Crystal record: Ba3Zn2Ge2 (Immm)

This crystal was derived from Ba3Al2Ge2 (Immm) by replacing Al by Zn.

The geometry is from PBEsol (420 eV cutoff) under symmetry constraints. Values from the machine-learned potential PET-MAD-S 1.6, r2SCAN and the hybrid HSE06 follow a separate relaxation.

Computing times, on virtual CPUs of a shared AMD EPYC server
Method | k-points | One run
PBEsol | 9×9×9 | 85 s on 1 CPU
r2SCAN | 9×9×9 | 86 s on 1 CPU
HSE06 | 7×7×7 | 59 s on 8 CPUs
PET-MAD-S 1.6 | n/a | under 1 s on 1 CPU
One run is the wall time to compute the 7-atom cell from scratch, at fixed geometry with those k-points, plus any analysis of its bands, orbitals and charges, which differs between methods.

HSE06 tends to make a metal's bands too wide and its moments too large, so a GGA is often nearer to measurement. The density of states is a broadened average over interpolated bands, and can be 20% or more from the value at the Fermi level itself.

Property | PBEsol | PET-MAD-S 1.6 | r2SCAN | HSE06
Formation energy (eV/atom) | −0.458 | −0.561 | −0.535 | −0.482
Volume per atom (Å³) | 29.61 | 30.88 | 30.99 | 31.50
Bulk modulus (GPa) | 34 | 34 | 34 | 32
Density of states at E_F (states/eV per atom) | 0.60 | n/a | 0.47 | n/a
Shear modulus (GPa) | 16 | 20 | 18 | 20
Debye temperature from elasticity (K) | 182 | 203 | 194 | 203
Highest phonon at Γ (cm⁻¹) | 180 | 172 | 173 | 174

It has no band gap in PBEsol.

At 0 K, PBEsol finds no imaginary vibration at the zone centre.

The crystal is orthorhombic (Immm). Its primitive cell in POSCAR format:
Ba3Zn2Ge2
1.0
-4.3845 0 0
0 4.8797 0
2.1922 -2.4398 -9.6873
Zn Ge Ba
2 2 3
Direct
0.5665 0.5665 0.133
0.4335 0.4335 0.867
0.1331 0.6331 0.2662
0.8669 0.3669 0.7338
0 0 0
0.3143 0.8143 0.6286
0.6857 0.1857 0.3714